Relaxed structures: NbGa

Biaxial strain was applied to NbGa in the (010) plane. Positive strain is tensile. The atoms and the rest of the lattice relaxed, so that the only stress is the imposed one.

NbGa (Cmcm), relaxed in TM (VASP):
{"group": "Cmcm", "cell": {"a": 3.509, "b": 9.904, "c": 3.75}, "sites": [["Ga", "4c", 0, 0.4214, 0.25], ["Nb", "4c", 0, 0.1554, 0.25]]}

NbGa (Cmcm), -0.5% biaxial strain in the (010) plane, relaxed in r2SCAN (our DFT code):
{"group": "Cmcm", "cell": {"a": 3.525, "b": 9.96, "c": 3.729}, "sites": [["Ga", "4c", 0, 0.4214, 0.25], ["Nb", "4c", 0, 0.1565, 0.25]]}

NbGa (Cmcm), -0.5% biaxial strain in the (010) plane, relaxed in PBEsol (our DFT code):
{"group": "Cmcm", "cell": {"a": 3.49, "b": 9.911, "c": 3.715}, "sites": [["Ga", "4c", 0, 0.4212, 0.25], ["Nb", "4c", 0, 0.1567, 0.25]]}

NbGa (Cmcm), -0.5% biaxial strain in the (010) plane, relaxed in LDA (VASP):
{"group": "Cmcm", "cell": {"a": 3.472, "b": 9.827, "c": 3.682}, "sites": [["Ga", "4c", 0, 0.4212, 0.25], ["Nb", "4c", 0, 0.1562, 0.25]]}

NbGa (Cmcm), -0.5% biaxial strain in the (010) plane, relaxed in TM (VASP):
{"group": "Cmcm", "cell": {"a": 3.49, "b": 9.932, "c": 3.732}, "sites": [["Ga", "4c", 0, 0.4214, 0.25], ["Nb", "4c", 0, 0.1563, 0.25]]}

NbGa (Cmcm), -0.5% biaxial strain in the (010) plane, relaxed in HSE06 (our DFT code):
{"group": "Cmcm", "cell": {"a": 3.505, "b": 9.976, "c": 3.726}, "sites": [["Ga", "4c", 0, 0.4214, 0.25], ["Nb", "4c", 0, 0.1581, 0.25]]}

NbGa (Cmcm), -0.5% biaxial strain in the (010) plane, relaxed in HSEsol (our DFT code):
{"group": "Cmcm", "cell": {"a": 3.482, "b": 9.891, "c": 3.698}, "sites": [["Ga", "4c", 0, 0.4215, 0.25], ["Nb", "4c", 0, 0.1575, 0.25]]}

NbGa (Cmcm), -1% biaxial strain in the (010) plane, relaxed in r2SCAN (our DFT code):
{"group": "Cmcm", "cell": {"a": 3.507, "b": 9.996, "c": 3.71}, "sites": [["Ga", "4c", 0, 0.4217, 0.25], ["Nb", "4c", 0, 0.1576, 0.25]]}

NbGa (Cmcm), -1% biaxial strain in the (010) plane, relaxed in PBEsol (our DFT code):
{"group": "Cmcm", "cell": {"a": 3.473, "b": 9.948, "c": 3.696}, "sites": [["Ga", "4c", 0, 0.4216, 0.25], ["Nb", "4c", 0, 0.1578, 0.25]]}

NbGa (Cmcm), -1% biaxial strain in the (010) plane, relaxed in LDA (VASP):
{"group": "Cmcm", "cell": {"a": 3.454, "b": 9.863, "c": 3.664}, "sites": [["Ga", "4c", 0, 0.4216, 0.25], ["Nb", "4c", 0, 0.1573, 0.25]]}

NbGa (Cmcm), -1% biaxial strain in the (010) plane, relaxed in TM (VASP):
{"group": "Cmcm", "cell": {"a": 3.472, "b": 9.969, "c": 3.714}, "sites": [["Ga", "4c", 0, 0.4216, 0.25], ["Nb", "4c", 0, 0.1573, 0.25]]}

NbGa (Cmcm), -1% biaxial strain in the (010) plane, relaxed in HSE06 (our DFT code):
{"group": "Cmcm", "cell": {"a": 3.488, "b": 10.014, "c": 3.707}, "sites": [["Ga", "4c", 0, 0.4217, 0.25], ["Nb", "4c", 0, 0.1591, 0.25]]}

NbGa (Cmcm), -1% biaxial strain in the (010) plane, relaxed in HSEsol (our DFT code):
{"group": "Cmcm", "cell": {"a": 3.465, "b": 9.927, "c": 3.679}, "sites": [["Ga", "4c", 0, 0.4218, 0.25], ["Nb", "4c", 0, 0.1586, 0.25]]}

NbGa (Cmcm), -1.5% biaxial strain in the (010) plane, relaxed in r2SCAN (our DFT code):
{"group": "Cmcm", "cell": {"a": 3.489, "b": 10.036, "c": 3.692}, "sites": [["Ga", "4c", 0, 0.4221, 0.25], ["Nb", "4c", 0, 0.1587, 0.25]]}

NbGa (Cmcm), -1.5% biaxial strain in the (010) plane, relaxed in PBEsol (our DFT code):
{"group": "Cmcm", "cell": {"a": 3.455, "b": 9.987, "c": 3.677}, "sites": [["Ga", "4c", 0, 0.4219, 0.25], ["Nb", "4c", 0, 0.1589, 0.25]]}

NbGa (Cmcm), -1.5% biaxial strain in the (010) plane, relaxed in LDA (VASP):
{"group": "Cmcm", "cell": {"a": 3.437, "b": 9.902, "c": 3.645}, "sites": [["Ga", "4c", 0, 0.4219, 0.25], ["Nb", "4c", 0, 0.1585, 0.25]]}

NbGa (Cmcm), -1.5% biaxial strain in the (010) plane, relaxed in TM (VASP):
{"group": "Cmcm", "cell": {"a": 3.455, "b": 10.006, "c": 3.695}, "sites": [["Ga", "4c", 0, 0.4219, 0.25], ["Nb", "4c", 0, 0.1584, 0.25]]}

NbGa (Cmcm), -1.5% biaxial strain in the (010) plane, relaxed in HSE06 (our DFT code):
{"group": "Cmcm", "cell": {"a": 3.47, "b": 10.057, "c": 3.689}, "sites": [["Ga", "4c", 0, 0.422, 0.25], ["Nb", "4c", 0, 0.1603, 0.25]]}

NbGa (Cmcm), -1.5% biaxial strain in the (010) plane, relaxed in HSEsol (our DFT code):
{"group": "Cmcm", "cell": {"a": 3.447, "b": 9.966, "c": 3.661}, "sites": [["Ga", "4c", 0, 0.4221, 0.25], ["Nb", "4c", 0, 0.1597, 0.25]]}

NbGa (Cmcm), -1.5% biaxial strain in the (010) plane, other dimensions held, relaxed in r2SCAN (our DFT code):
{"group": "Cmcm", "cell": {"a": 3.489, "b": 9.927, "c": 3.692}, "sites": [["Ga", "4c", 0, 0.4218, 0.25], ["Nb", "4c", 0, 0.1572, 0.25]]}

NbGa (Cmcm), -1.5% biaxial strain in the (010) plane, other dimensions held, relaxed in PBEsol (our DFT code):
{"group": "Cmcm", "cell": {"a": 3.455, "b": 9.876, "c": 3.677}, "sites": [["Ga", "4c", 0, 0.4216, 0.25], ["Nb", "4c", 0, 0.1574, 0.25]]}

NbGa (Cmcm), -1.5% biaxial strain in the (010) plane, other dimensions held, relaxed in LDA (VASP):
{"group": "Cmcm", "cell": {"a": 3.437, "b": 9.791, "c": 3.645}, "sites": [["Ga", "4c", 0, 0.4216, 0.25], ["Nb", "4c", 0, 0.1569, 0.25]]}

NbGa (Cmcm), -1.5% biaxial strain in the (010) plane, other dimensions held, relaxed in HSE06 (our DFT code):
{"group": "Cmcm", "cell": {"a": 3.47, "b": 9.942, "c": 3.689}, "sites": [["Ga", "4c", 0, 0.4217, 0.25], ["Nb", "4c", 0, 0.1586, 0.25]]}

NbGa (Cmcm), -1.5% biaxial strain in the (010) plane, other dimensions held, relaxed in HSEsol (our DFT code):
{"group": "Cmcm", "cell": {"a": 3.447, "b": 9.855, "c": 3.661}, "sites": [["Ga", "4c", 0, 0.4218, 0.25], ["Nb", "4c", 0, 0.1581, 0.25]]}
